Relaxed structures: LuVO4

In LuVO4, one V atom in 6 was replaced by K, Gd or Er. All runs used one cell of 36 atoms, in which the atoms and the lattice relaxed.

Gd substituting for V in LuVO4 (I41/amd), 1 in 6, spin-polarized, relaxed in PBEsol:
36
Lattice="0.0582 7.0097 -0.082 7.0097 0.0582 -0.082 3.5873 -3.3642 -9.4285" pbc="T T T"
V 7.16 0.184 -9.494
O 5.934 3.663 -9.157
O 8.553 3.601 -8.94
O 5.844 0.192 -8.39
O 8.451 0.216 -8.385
V 7.158 3.613 -7.974
Lu 3.655 0.365 -7.912
O 3.788 -1.818 -7.822
O 3.638 2.493 -7.484
O 7.063 2.321 -6.854
O 7.246 -2.079 -6.789
Lu 7.069 0.14 -6.359
Gd 2.985 4.225 -6.359
O 4.889 0.146 -5.864
O 2.278 -0.095 -5.847
O 4.716 3.572 -5.234
O 2.018 3.363 -4.813
Lu 6.844 3.555 -4.806
V 3.596 0.052 -4.744
O 6.993 -1.242 -4.333
O 7.017 1.365 -4.328
O 3.666 5.666 -3.86
O 3.546 1.275 -3.561
V 7.025 0.05 -3.224
Lu 3.553 3.462 -3.192
O 5.748 3.617 -2.844
O 1.418 3.587 -2.522
O 1.375 -0.052 -2.107
O 5.736 0.01 -2.09
V 7.032 3.599 -1.686
Lu 3.554 0.009 -1.604
O 3.612 4.837 -1.199
O 3.616 2.188 -1.101
O 6.986 2.204 -0.767
O 7.015 4.884 -0.528
Lu 0.102 0.01 -0.015

Er substituting for V in LuVO4 (I41/amd), 1 in 6, spin-polarized, relaxed in PBEsol:
36
Lattice="-0.0604 7.0015 -0.0262 7.0016 -0.0604 0.0264 3.4952 -3.4955 -9.3803" pbc="T T T"
V 6.911 -0.026 -9.359
O 8.199 3.461 -8.979
O 5.602 3.42 -8.919
O 5.612 0.006 -8.252
O 8.23 -0.017 -8.26
V 6.922 3.427 -7.859
O 3.332 -1.984 -7.781
Lu 3.419 0.264 -7.794
O 3.566 2.359 -7.439
O 6.789 -2.271 -6.708
O 6.981 2.132 -6.737
Er 3.966 4.017 -6.272
Lu 6.956 -0.053 -6.246
O 4.739 -0.22 -5.784
O 2.14 0.032 -5.782
O 2.307 3.619 -5.106
V 3.435 -0.026 -4.66
O 4.966 3.325 -4.736
Lu 7.213 3.411 -4.724
O 7.016 -1.397 -4.24
O 6.993 1.221 -4.232
O 3.427 -1.347 -3.599
O 3.468 1.25 -3.539
V 6.984 -0.098 -3.133
Lu 3.393 3.438 -3.107
O 1.212 3.486 -2.72
O 5.535 3.459 -2.497
O 5.645 -0.137 -2.072
O 1.282 -0.067 -2.048
Lu 3.468 -0.046 -1.556
V 6.923 3.409 -1.556
O 3.386 4.77 -1.09
O 3.377 2.131 -1.04
O 6.973 2.022 -0.614
O 6.939 4.699 -0.418
Lu 6.891 6.881 -0.03
